Crystal record: YCoSb2 (P4/nmm)

The starting structure is a calculated one from the Alexandria database (agm002333827).

Method
We optimised the atoms and lattice with plane-wave r2SCAN in our DFT code, keeping the symmetry. We then ran the hybrid HSE06 (our DFT code) and PBEsol+SOC (VASP) on the result. For comparison we relaxed it with PBEsol (our DFT code).

Computing times, on virtual CPUs of a shared AMD EPYC server
Method | k-points | One run
r2SCAN (our DFT code) | 9×9×4 | 87 s on 2 CPUs
r2SCAN (VASP) | 9×9×4 | not given
PBEsol (our DFT code) | 9×9×4 | 88 s on 1 CPU
PBEsol+SOC (VASP) | 9×9×4 | not given
v2-sregTM (VASP) | 9×9×4 | not given
r2SCAN (our DFT code, second run) | 9×9×4 | 84 s on 1 CPU
HSE06 (our DFT code) | 9×9×4 | 3.4 min on 16 CPUs
HSEsol (our DFT code) | 9×9×4 | 2.6 min on 16 CPUs
PBEsol+DMFT (w2dynamics) | 8×8×4 | not given
One run is the wall time to compute the 8-atom cell from scratch, at fixed geometry with those k-points, plus any analysis of its bands, orbitals and charges, which differs between methods. DMFT's k-points and times are for primitive cells, which can have fewer atoms, and one run covers its bands and all the iterations of its loop.

r2SCAN tends to overstate a metal's moments. HSE06 tends to make a metal's bands too wide and its moments too large, so a GGA is often nearer to measurement. The density of states is a broadened average over interpolated bands, and can be 20% or more from the value at the Fermi level itself. Bulk YCoSb2 was computed with parallel spins. At its relaxed geometry under PBEsol, one antiparallel start ends within 15 meV per magnetic atom, so the true order is left open. That test may not hold for r2SCAN, which finds much larger moments.

Structure
The crystal is tetragonal (P4/nmm). Its primitive cell in extended XYZ format, in Å:
8
Lattice="4.3344 0 0 0 4.3344 0 0 0 9.4757" pbc="T T T"
Co 0 0 0
Co 2.167 2.167 0
Y 2.167 0 2.234
Y 0 2.167 7.241
Sb 0 0 4.738
Sb 2.167 2.167 4.738
Sb 2.167 0 8.17
Sb 0 2.167 1.306

Stability
At 0 K, PBEsol finds no imaginary vibration at the zone centre.

Properties
Property | Method and value
Formation energy (eV/atom) | r2SCAN gives −0.652, PBEsol gives −0.653
Spin moment per atom (μB) | r2SCAN gives 0.30, HSE06 gives 0.46, PBEsol gives 0.20, PBEsol+SOC gives 0.22
Volume per atom (Å³) | r2SCAN gives 22.25, PBEsol gives 21.27
Bulk modulus (GPa) | PBEsol gives 84
Density of states at E_F (states/eV per atom) | r2SCAN gives 0.48, HSE06 gives 0.47, PBEsol gives 0.55, PBEsol+SOC gives 0.57
Shear modulus (GPa) | PBEsol gives 45

It has no band gap in r2SCAN. It has none in HSE06 or HSEsol either. Dynamical mean-field theory (PBEsol+DMFT in w2dynamics; U = 7.3 eV and J = 0.88 eV on Co d; a static U of 2 eV on Sb p) describes the paramagnet at 600 K. Such results depend on U and J, and some true Mott insulators stay metals. The paramagnet is a metal whose quasiparticles are damped, so its mass enhancement is rough. It has a mass enhancement of 2.1 and no large unscreened d moment.